Relaxed structures: SrZnSb2

In SrZnSb2, one Sr atom in 8 was replaced by K, Ca or Y. All runs used one cell of 32 atoms, in which the atoms and the lattice relaxed.

SrZnSb2 (P4/nmm), relaxed in r2SCAN:
{"group": "P4/nmm", "origin": 2, "cell": {"a": 4.399, "c": 11.58}, "sites": [["Sb", "2b", 0.25, 0.75, 0.5], ["Sb", "2c", 0.25, 0.25, 0.857], ["Sr", "2c", 0.25, 0.25, 0.2701], ["Zn", "2a", 0.25, 0.75, 0]]}

SrZnSb2 (P4/nmm), relaxed in PBEsol:
{"group": "P4/nmm", "origin": 2, "cell": {"a": 4.365, "c": 11.195}, "sites": [["Sb", "2b", 0.25, 0.75, 0.5], ["Sb", "2c", 0.25, 0.25, 0.8515], ["Sr", "2c", 0.25, 0.25, 0.2649], ["Zn", "2a", 0.25, 0.75, 0]]}

SrZnSb2 (P4/nmm), relaxed in HSE06:
{"group": "P4/nmm", "origin": 2, "cell": {"a": 4.391, "c": 11.622}, "sites": [["Sb", "2b", 0.25, 0.75, 0.5], ["Sb", "2c", 0.25, 0.25, 0.8552], ["Sr", "2c", 0.25, 0.25, 0.2728], ["Zn", "2a", 0.25, 0.75, 0]]}

K substituting for Sr in SrZnSb2 (P4/nmm), 1 in 8, relaxed in r2SCAN:
{"group": "I4mm", "cell": {"a": 8.763, "c": 23.548}, "sites": [["K", "2a", 0, 0, 0.1317], ["Sb", "2a", 0, 0, 0.4228], ["Sb", "2a", 0, 0, 0.9312], ["Sb", "4b", 0, 0.5, 0.4294], ["Sb", "8c", 0.2458, 0.2458, 0.5695], ["Sb", "8d", 0, 0.2497, 0.2513], ["Sb", "8d", 0, 0.2508, 0.751], ["Sr", "2a", 0, 0, 0.6365], ["Sr", "4b", 0, 0.5, 0.1356], ["Sr", "8c", 0.2486, 0.2486, 0.8658], ["Zn", "8d", 0, 0.2423, 0.4977], ["Zn", "8d", 0, 0.2521, 0.0016]]}

K substituting for Sr in SrZnSb2 (P4/nmm), 1 in 8, relaxed in PBEsol:
{"group": "I4mm", "cell": {"a": 8.689, "c": 22.846}, "sites": [["K", "2a", 0, 0, 0.1304], ["Sb", "2a", 0, 0, 0.419], ["Sb", "2a", 0, 0, 0.9293], ["Sb", "4b", 0, 0.5, 0.427], ["Sb", "8c", 0.2459, 0.2459, 0.5715], ["Sb", "8d", 0, 0.25, 0.252], ["Sb", "8d", 0, 0.2508, 0.751], ["Sr", "2a", 0, 0, 0.6345], ["Sr", "4b", 0, 0.5, 0.1334], ["Sr", "8c", 0.2477, 0.2477, 0.8683], ["Zn", "8d", 0, 0.241, 0.4972], ["Zn", "8d", 0, 0.2527, 0.0015]]}

K substituting for Sr in SrZnSb2 (P4/nmm), 1 in 8, relaxed in HSE06:
{"group": "I4mm", "cell": {"a": 8.754, "c": 23.637}, "sites": [["K", "2a", 0, 0, 0.1326], ["Sb", "2a", 0, 0, 0.4221], ["Sb", "2a", 0, 0, 0.9305], ["Sb", "4b", 0, 0.5, 0.4285], ["Sb", "8c", 0.2456, 0.2456, 0.5699], ["Sb", "8d", 0, 0.2499, 0.2517], ["Sb", "8d", 0, 0.2508, 0.7511], ["Sr", "2a", 0, 0, 0.637], ["Sr", "4b", 0, 0.5, 0.1364], ["Sr", "8c", 0.2486, 0.2486, 0.8653], ["Zn", "8d", 0, 0.2428, 0.4975], ["Zn", "8d", 0, 0.2522, 0.0016]]}

Ca substituting for Sr in SrZnSb2 (P4/nmm), 1 in 8, relaxed in r2SCAN:
{"group": "I4mm", "cell": {"a": 8.779, "c": 23.036}, "sites": [["Ca", "2a", 0, 0, 0.1395], ["Sb", "2a", 0, 0, 0.4317], ["Sb", "2a", 0, 0, 0.9258], ["Sb", "4b", 0, 0.5, 0.4282], ["Sb", "8c", 0.2456, 0.2456, 0.0729], ["Sb", "8d", 0, 0.2488, 0.2487], ["Sb", "8d", 0, 0.2493, 0.749], ["Sr", "2a", 0, 0, 0.633], ["Sr", "4b", 0, 0.5, 0.1342], ["Sr", "8c", 0.2489, 0.2489, 0.3645], ["Zn", "8d", 0, 0.2471, 0.9991], ["Zn", "8d", 0, 0.2537, 0.5021]]}

Ca substituting for Sr in SrZnSb2 (P4/nmm), 1 in 8, relaxed in PBEsol:
{"group": "I4mm", "cell": {"a": 8.712, "c": 22.268}, "sites": [["Ca", "2a", 0, 0, 0.136], ["Sb", "2a", 0, 0, 0.4299], ["Sb", "2a", 0, 0, 0.9223], ["Sb", "4b", 0, 0.5, 0.4256], ["Sb", "8c", 0.2452, 0.2452, 0.0758], ["Sb", "8d", 0, 0.2484, 0.2485], ["Sb", "8d", 0, 0.249, 0.7489], ["Sr", "2a", 0, 0, 0.63], ["Sr", "4b", 0, 0.5, 0.1317], ["Sr", "8c", 0.2484, 0.2484, 0.3672], ["Zn", "8d", 0, 0.2463, 0.9989], ["Zn", "8d", 0, 0.2545, 0.5024]]}

Ca substituting for Sr in SrZnSb2 (P4/nmm), 1 in 8, relaxed in HSE06:
{"group": "I4mm", "cell": {"a": 8.766, "c": 23.118}, "sites": [["Ca", "2a", 0, 0, 0.1404], ["Sb", "2a", 0, 0, 0.4304], ["Sb", "2a", 0, 0, 0.9253], ["Sb", "4b", 0, 0.5, 0.4274], ["Sb", "8c", 0.246, 0.246, 0.0737], ["Sb", "8d", 0, 0.2491, 0.2487], ["Sb", "8d", 0, 0.2497, 0.7491], ["Sr", "2a", 0, 0, 0.6346], ["Sr", "4b", 0, 0.5, 0.1354], ["Sr", "8c", 0.249, 0.249, 0.3633], ["Zn", "8d", 0, 0.2475, 0.9993], ["Zn", "8d", 0, 0.253, 0.5019]]}

Y substituting for Sr in SrZnSb2 (P4/nmm), 1 in 8, relaxed in r2SCAN:
{"group": "I4mm", "cell": {"a": 8.813, "c": 22.683}, "sites": [["Sb", "2a", 0, 0, 0.4389], ["Sb", "2a", 0, 0, 0.9221], ["Sb", "4b", 0, 0.5, 0.4276], ["Sb", "8c", 0.2397, 0.2397, 0.075], ["Sb", "8d", 0, 0.2458, 0.2471], ["Sb", "8d", 0, 0.2471, 0.7478], ["Sr", "2a", 0, 0, 0.6304], ["Sr", "4b", 0, 0.5, 0.1338], ["Sr", "8c", 0.2483, 0.2483, 0.3639], ["Y", "2a", 0, 0, 0.1417], ["Zn", "8d", 0, 0.2434, 0.9974], ["Zn", "8d", 0, 0.2615, 0.5049]]}

Y substituting for Sr in SrZnSb2 (P4/nmm), 1 in 8, relaxed in PBEsol:
{"group": "I4mm", "cell": {"a": 8.738, "c": 21.917}, "sites": [["Sb", "2a", 0, 0, 0.4382], ["Sb", "2a", 0, 0, 0.9172], ["Sb", "4b", 0, 0.5, 0.4246], ["Sb", "8c", 0.2396, 0.2396, 0.0782], ["Sb", "8d", 0, 0.2467, 0.247], ["Sb", "8d", 0, 0.2482, 0.7477], ["Sr", "2a", 0, 0, 0.6277], ["Sr", "4b", 0, 0.5, 0.1314], ["Sr", "8c", 0.247, 0.247, 0.3664], ["Y", "2a", 0, 0, 0.138], ["Zn", "8d", 0, 0.2413, 0.9971], ["Zn", "8d", 0, 0.2636, 0.5054]]}

Y substituting for Sr in SrZnSb2 (P4/nmm), 1 in 8, relaxed in HSE06:
{"group": "I4mm", "cell": {"a": 8.805, "c": 22.704}, "sites": [["Sb", "2a", 0, 0, 0.438], ["Sb", "2a", 0, 0, 0.9212], ["Sb", "4b", 0, 0.5, 0.4269], ["Sb", "8c", 0.2395, 0.2395, 0.0762], ["Sb", "8d", 0, 0.2463, 0.247], ["Sb", "8d", 0, 0.2476, 0.7475], ["Sr", "2a", 0, 0, 0.6315], ["Sr", "4b", 0, 0.5, 0.1342], ["Sr", "8c", 0.2483, 0.2483, 0.3628], ["Y", "2a", 0, 0, 0.1424], ["Zn", "8d", 0, 0.2435, 0.9975], ["Zn", "8d", 0, 0.261, 0.5051]]}
